Relaxed structures: Sb2S3

The amount of Pb in strained Sb2S3 was varied, by putting it in place of one Sb atom in cells of 35, 20 and 10 atoms. In each cell the atoms and the lattice normal to the strained plane relaxed.

Sb2S3 (R-3m), under -0.5% of biaxial strain in the (0001) plane, relaxed in PBE+D3(BJ):
{"group": "R-3m", "cell": {"a": 3.863, "c": 27.328}, "sites": [["S", "3a", 0, 0, 0], ["S", "6c", 0, 0, 0.2143], ["Sb", "6c", 0, 0, 0.3993]]}

Pb substituting for Sb in Sb2S3 (R-3m), under -0.5% of biaxial strain in the (0001) plane, 7.14% Pb, relaxed in PBE+D3(BJ):
{"group": "R3", "cell": {"a": 10.221, "c": 27.355}, "sites": [["Pb", "3a", 0, 0, 0.4035], ["S", "3a", 0, 0, 0.2147], ["S", "3a", 0, 0, 0.7838], ["S", "3a", 0, 0, 0.9971], ["S", "9b", 0.0429, 0.2344, 0.6672], ["S", "9b", 0.0505, 0.2646, 0.4547], ["S", "9b", 0.0554, 0.2378, 0.8813], ["S", "9b", 0.1407, 0.7085, 0.7862], ["S", "9b", 0.1435, 0.7167, 0.9975], ["S", "9b", 0.1445, 0.7132, 0.213], ["Sb", "3a", 0, 0, 0.5981], ["Sb", "9b", 0.0404, 0.2344, 0.0675], ["Sb", "9b", 0.0471, 0.237, 0.2677], ["Sb", "9b", 0.1432, 0.7134, 0.6008], ["Sb", "9b", 0.1476, 0.7192, 0.3985]]}

Pb substituting for Sb in Sb2S3 (R-3m), under -0.5% of biaxial strain in the (0001) plane, 12.5% Pb, relaxed in PBE+D3(BJ):
{"group": "R3m", "cell": {"a": 7.726, "c": 27.163}, "sites": [["Pb", "3a", 0, 0, 0.3991], ["S", "3a", 0, 0, 0.0009], ["S", "3a", 0, 0, 0.2142], ["S", "3a", 0, 0, 0.7879], ["S", "9b", 0.0209, 0.5104, 0.7885], ["S", "9b", 0.1683, 0.3366, 0.5455], ["S", "9b", 0.1699, 0.3398, 0.3302], ["Sb", "3a", 0, 0, 0.5994], ["Sb", "9b", 0.0005, 0.5003, 0.6002], ["Sb", "9b", 0.1691, 0.3382, 0.7349]]}

Pb substituting for Sb in Sb2S3 (R-3m), under -0.5% of biaxial strain in the (0001) plane, 25% Pb, relaxed in PBE+D3(BJ):
10
Lattice="3.8632 0 0 1.9316 3.3456 0 -1.9316 1.1152 17.9383" pbc="T T T"
S 1.932 3.346 0.159
Sb 1.932 1.115 1.815
S 3.863 2.23 3.309
S 1.932 3.346 5.731
Sb 1.932 1.115 7.178
S 0 2.23 8.976
Sb 1.932 3.346 10.794
S 1.932 1.115 12.224
S 0 2.23 14.507
Pb 1.932 3.346 16.03
